Relaxed structures: InAlP2

The outermost plane of P on both faces of a (11-20) film of InAlP2 was replaced by N, As or Sb. The film has 16 atoms in its cell. They relaxed, at the in-plane lattice that an earlier step gave it.

A (11-20) film of InAlP2, about 8 Å thick ({110} on the underlying cubic axes), relaxed in PBE (Quantum ESPRESSO):
16
Lattice="7.0193 -0.0002 0 -2.3332 6.6099 0 0 0 19.0704" pbc="T T F"
P -1.05 5.868 6.124
P 3.41 2.407 6.445
In 5.67 3.479 6.891
Al 3.256 0.135 7.038
In -2.238 6.543 8.316
Al 2.461 3.205 8.471
P 0.202 2.46 8.603
P 2.358 5.647 8.562
P 3.525 2.342 10.508
P -0.964 5.765 10.467
Al 1.294 6.51 10.6
In -1.072 3.238 10.754
Al 2.089 3.44 12.033
In 6.837 0.174 12.179
P 2.243 5.711 12.625
P 0.116 2.563 12.946

A (11-20) film of InAlP2, about 8 Å thick ({110} on the underlying cubic axes), with N for the outermost P, relaxed in PBE (Quantum ESPRESSO):
16
Lattice="7.0193 -0.0002 0 -2.3332 6.6099 0 0 0 19.8172" pbc="T T F"
P 3.393 2.39 6.842
In 5.66 3.667 7.303
N -0.86 5.746 7.256
Al 3.053 0.036 7.48
In -2.233 6.569 8.713
P 0.209 2.485 8.904
Al 2.476 3.207 8.867
P 2.37 5.643 8.885
P 3.536 2.338 10.932
P -0.957 5.79 10.914
Al 1.31 6.512 10.95
In -1.066 3.264 11.105
Al 1.886 3.341 12.337
In 6.826 0.362 12.514
N 0.307 2.442 12.561
P 2.227 5.695 12.976

A (11-20) film of InAlP2, about 8 Å thick ({110} on the underlying cubic axes), with As for the outermost P, relaxed in PBE (Quantum ESPRESSO):
16
Lattice="7.0193 -0.0002 0 -2.3332 6.6099 0 0 0 19.8172" pbc="T T F"
As -1.074 5.887 6.342
P 3.406 2.411 6.821
In 5.675 3.453 7.256
Al 3.286 0.146 7.399
In -2.237 6.538 8.679
Al 2.457 3.206 8.845
P 2.356 5.648 8.942
P 0.2 2.456 8.991
P -0.967 5.761 10.827
P 3.523 2.343 10.876
Al 1.29 6.511 10.972
In -1.071 3.233 11.138
Al 2.119 3.451 12.418
In 6.842 0.148 12.561
P 2.24 5.716 12.996
As 0.092 2.582 13.475

A (11-20) film of InAlP2, about 8 Å thick ({110} on the underlying cubic axes), with Sb for the outermost P, relaxed in PBE (Quantum ESPRESSO):
16
Lattice="7.0193 -0.0002 0 -2.3332 6.6099 0 0 0 19.8172" pbc="T T F"
Sb -1.104 5.896 6.061
P 3.392 2.428 6.836
In 5.684 3.396 7.252
Al 3.341 0.17 7.37
In -2.238 6.533 8.645
Al 2.448 3.215 8.857
P 2.352 5.656 8.946
P 0.195 2.45 9.027
P -0.972 5.754 10.79
P 3.518 2.351 10.871
Al 1.281 6.52 10.96
In -1.072 3.228 11.173
Al 2.175 3.475 12.447
In 6.85 0.091 12.566
P 2.226 5.733 12.981
Sb 0.062 2.591 13.756
